Orthorhombic TaNbTiN3 from first principles

TaNbTiN3 was derived from TaNbVN3 (Amm2; itself made from NbN by substitution) by replacing V by Ti.

The geometry is from r2SCAN (VASP, 520 eV cutoff) under symmetry constraints. Values from PBEsol (VASP) and the machine-learned potential SevenNet-0 follow a separate relaxation.

Computing times, on virtual CPUs of a shared server
Method | k-points | One run
r2SCAN (VASP) | 13×12×12 | not given
r2SCAN (GPAW) | 13×12×12 | 14 min on 8 CPUs
PBEsol (VASP) | 13×12×12 | not given
SCAN (VASP) | 13×12×12 | not given
SevenNet-0 | n/a | under 1 s on 1 CPU
One run is the wall time to compute the 6-atom cell from scratch, at fixed geometry with those k-points, plus any analysis of its bands, orbitals and charges, which differs between methods.

The density of states is a broadened average over interpolated bands, and can be 20% or more from the value at the Fermi level itself.

data_TaNbTiN3
_symmetry_space_group_name_H-M 'Amm2'
_symmetry_Int_Tables_number 38
_cell_length_a 2.823
_cell_length_b 2.931
_cell_length_c 15.232
_cell_angle_alpha 90
_cell_angle_beta 90
_cell_angle_gamma 90
loop_
_atom_site_label
_atom_site_fract_x
_atom_site_fract_y
_atom_site_fract_z
N1 0 0 0.444
N2 0 0 0.1097
N3 0 0 0.7801
Ti1 0.5 0 0.8905
Nb1 0.5 0 0.2228
Ta1 0.5 0 0.5529

Formation energy (eV/atom): r2SCAN gives −1.426, PBEsol gives −1.436, SevenNet-0 gives −1.194
Volume per atom (Å³): r2SCAN gives 10.50, PBEsol gives 10.29, SevenNet-0 gives 10.72
Bulk modulus (GPa): SevenNet-0 gives 312
Density of states at E_F (states/eV per atom): r2SCAN gives 0.49, PBEsol gives 0.48

It has no band gap in r2SCAN, and the states at the Fermi level are mainly Ti d and Nb d.

A sample of this composition has been made, with a cell that fits Fm-3m (Zeng et al., 2025).

At 0 K, SevenNet-0 finds no imaginary vibration in a supercell of 24 atoms.